Relaxed structures: InGa2AlAs4

In InGa2AlAs4, every As atom was replaced by P or Sb. Each began in the structure of InGa2AlAs4, and the atoms and the lattice relaxed within its symmetry.

InGa2AlAs4 (P3m1), relaxed in HSE06 (our DFT code):
{"group": "P3m1", "cell": {"a": 4.079, "c": 13.471}, "sites": [["Al", "1b", "1/3", "2/3", 0.4931], ["As", "1b", "1/3", "2/3", 0.191], ["As", "1b", "1/3", "2/3", 0.6753], ["As", "1c", "2/3", "1/3", 0.4347], ["As", "1c", "2/3", "1/3", 0.9477], ["Ga", "1b", "1/3", "2/3", 0.0074], ["Ga", "1c", "2/3", "1/3", 0.2511], ["In", "1c", "2/3", "1/3", 0.7518]]}

InGa2AlAs4 (P3m1), relaxed in PBEsol (our DFT code):
{"group": "P3m1", "cell": {"a": 4.064, "c": 13.43}, "sites": [["Al", "1b", "1/3", "2/3", 0.4928], ["As", "1b", "1/3", "2/3", 0.1909], ["As", "1b", "1/3", "2/3", 0.6752], ["As", "1c", "2/3", "1/3", 0.4342], ["As", "1c", "2/3", "1/3", 0.9481], ["Ga", "1b", "1/3", "2/3", 0.0075], ["Ga", "1c", "2/3", "1/3", 0.2508], ["In", "1c", "2/3", "1/3", 0.7524]]}

InGa2AlAs4 (P3m1), relaxed in r2SCAN (our DFT code):
{"group": "P3m1", "cell": {"a": 4.071, "c": 13.466}, "sites": [["Al", "1b", "1/3", "2/3", 0.4929], ["As", "1b", "1/3", "2/3", 0.191], ["As", "1b", "1/3", "2/3", 0.6748], ["As", "1c", "2/3", "1/3", 0.4343], ["As", "1c", "2/3", "1/3", 0.9481], ["Ga", "1b", "1/3", "2/3", 0.0077], ["Ga", "1c", "2/3", "1/3", 0.2511], ["In", "1c", "2/3", "1/3", 0.7522]]}

InGa2AlAs4 (P3m1), relaxed in r2SCAN+D3(BJ) (VASP):
{"group": "P3m1", "cell": {"a": 4.052, "c": 13.404}, "sites": [["Al", "1b", "1/3", "2/3", 0.4929], ["As", "1b", "1/3", "2/3", 0.1909], ["As", "1b", "1/3", "2/3", 0.6747], ["As", "1c", "2/3", "1/3", 0.4343], ["As", "1c", "2/3", "1/3", 0.9482], ["Ga", "1b", "1/3", "2/3", 0.0076], ["Ga", "1c", "2/3", "1/3", 0.251], ["In", "1c", "2/3", "1/3", 0.7524]]}

InGa2AlAs4 (P3m1), relaxed in LDA (CP2K):
{"group": "P3m1", "cell": {"a": 4.036, "c": 13.342}, "sites": [["Al", "1b", "1/3", "2/3", 0.4928], ["As", "1b", "1/3", "2/3", 0.1909], ["As", "1b", "1/3", "2/3", 0.675], ["As", "1c", "2/3", "1/3", 0.4344], ["As", "1c", "2/3", "1/3", 0.9481], ["Ga", "1b", "1/3", "2/3", 0.0074], ["Ga", "1c", "2/3", "1/3", 0.2509], ["In", "1c", "2/3", "1/3", 0.7524]]}

InGa2AlP4 (P3m1), relaxed in r2SCAN+D3(BJ) (VASP):
{"group": "P3m1", "cell": {"a": 3.904, "c": 12.925}, "sites": [["Al", "1b", "1/3", "2/3", 0.4923], ["Ga", "1b", "1/3", "2/3", 0.0084], ["Ga", "1c", "2/3", "1/3", 0.251], ["In", "1c", "2/3", "1/3", 0.7525], ["P", "1b", "1/3", "2/3", 0.1912], ["P", "1b", "1/3", "2/3", 0.6739], ["P", "1c", "2/3", "1/3", 0.4338], ["P", "1c", "2/3", "1/3", 0.9489]]}

InGa2AlSb4 (P3m1), relaxed in HSE06 (our DFT code):
{"group": "P3m1", "cell": {"a": 4.403, "c": 14.536}, "sites": [["Al", "1b", "1/3", "2/3", 0.494], ["Ga", "1b", "1/3", "2/3", 0.0064], ["Ga", "1c", "2/3", "1/3", 0.2503], ["In", "1c", "2/3", "1/3", 0.7523], ["Sb", "1b", "1/3", "2/3", 0.1903], ["Sb", "1b", "1/3", "2/3", 0.6775], ["Sb", "1c", "2/3", "1/3", 0.4343], ["Sb", "1c", "2/3", "1/3", 0.9468]]}

InGa2AlSb4 (P3m1), relaxed in r2SCAN (our DFT code):
{"group": "P3m1", "cell": {"a": 4.402, "c": 14.554}, "sites": [["Al", "1b", "1/3", "2/3", 0.4938], ["Ga", "1b", "1/3", "2/3", 0.0067], ["Ga", "1c", "2/3", "1/3", 0.2502], ["In", "1c", "2/3", "1/3", 0.7527], ["Sb", "1b", "1/3", "2/3", 0.1903], ["Sb", "1b", "1/3", "2/3", 0.6773], ["Sb", "1c", "2/3", "1/3", 0.4338], ["Sb", "1c", "2/3", "1/3", 0.9472]]}

InGa2AlSb4 (P3m1), relaxed in r2SCAN+D3(BJ) (VASP):
{"group": "P3m1", "cell": {"a": 4.38, "c": 14.492}, "sites": [["Al", "1b", "1/3", "2/3", 0.4936], ["Ga", "1b", "1/3", "2/3", 0.0069], ["Ga", "1c", "2/3", "1/3", 0.2503], ["In", "1c", "2/3", "1/3", 0.7528], ["Sb", "1b", "1/3", "2/3", 0.1903], ["Sb", "1b", "1/3", "2/3", 0.6771], ["Sb", "1c", "2/3", "1/3", 0.4337], ["Sb", "1c", "2/3", "1/3", 0.9472]]}

InGa2AlSb4 (P3m1), relaxed in LDA (CP2K):
{"group": "P3m1", "cell": {"a": 4.347, "c": 14.36}, "sites": [["Al", "1b", "1/3", "2/3", 0.4935], ["Ga", "1b", "1/3", "2/3", 0.0067], ["Ga", "1c", "2/3", "1/3", 0.2498], ["In", "1c", "2/3", "1/3", 0.7531], ["Sb", "1b", "1/3", "2/3", 0.1904], ["Sb", "1b", "1/3", "2/3", 0.6774], ["Sb", "1c", "2/3", "1/3", 0.4338], ["Sb", "1c", "2/3", "1/3", 0.9473]]}

InGa2AlP4 (P3m1), held on the lattice of InGa2AlAs4, relaxed in HSE06 (our DFT code):
{"group": "P3m1", "cell": {"a": 4.08, "c": 13.471}, "sites": [["Al", "1b", "1/3", "2/3", 0.4936], ["Ga", "1b", "1/3", "2/3", 0.0077], ["Ga", "1c", "2/3", "1/3", 0.2514], ["In", "1c", "2/3", "1/3", 0.7501], ["P", "1b", "1/3", "2/3", 0.1912], ["P", "1b", "1/3", "2/3", 0.6755], ["P", "1c", "2/3", "1/3", 0.4349], ["P", "1c", "2/3", "1/3", 0.9476]]}

InGa2AlP4 (P3m1), held on the lattice of InGa2AlAs4, relaxed in PBEsol (our DFT code):
{"group": "P3m1", "cell": {"a": 4.064, "c": 13.43}, "sites": [["Al", "1b", "1/3", "2/3", 0.4933], ["Ga", "1b", "1/3", "2/3", 0.0079], ["Ga", "1c", "2/3", "1/3", 0.2511], ["In", "1c", "2/3", "1/3", 0.7507], ["P", "1b", "1/3", "2/3", 0.1911], ["P", "1b", "1/3", "2/3", 0.6756], ["P", "1c", "2/3", "1/3", 0.4343], ["P", "1c", "2/3", "1/3", 0.948]]}

InGa2AlP4 (P3m1), held on the lattice of InGa2AlAs4, relaxed in r2SCAN (our DFT code):
{"group": "P3m1", "cell": {"a": 4.071, "c": 13.466}, "sites": [["Al", "1b", "1/3", "2/3", 0.4933], ["Ga", "1b", "1/3", "2/3", 0.0081], ["Ga", "1c", "2/3", "1/3", 0.2514], ["In", "1c", "2/3", "1/3", 0.7505], ["P", "1b", "1/3", "2/3", 0.1911], ["P", "1b", "1/3", "2/3", 0.6751], ["P", "1c", "2/3", "1/3", 0.4344], ["P", "1c", "2/3", "1/3", 0.9481]]}

InGa2AlP4 (P3m1), held on the lattice of InGa2AlAs4, relaxed in r2SCAN+D3(BJ) (VASP):
{"group": "P3m1", "cell": {"a": 4.052, "c": 13.405}, "sites": [["Al", "1b", "1/3", "2/3", 0.4933], ["Ga", "1b", "1/3", "2/3", 0.008], ["Ga", "1c", "2/3", "1/3", 0.2513], ["In", "1c", "2/3", "1/3", 0.7506], ["P", "1b", "1/3", "2/3", 0.1911], ["P", "1b", "1/3", "2/3", 0.675], ["P", "1c", "2/3", "1/3", 0.4345], ["P", "1c", "2/3", "1/3", 0.9481]]}
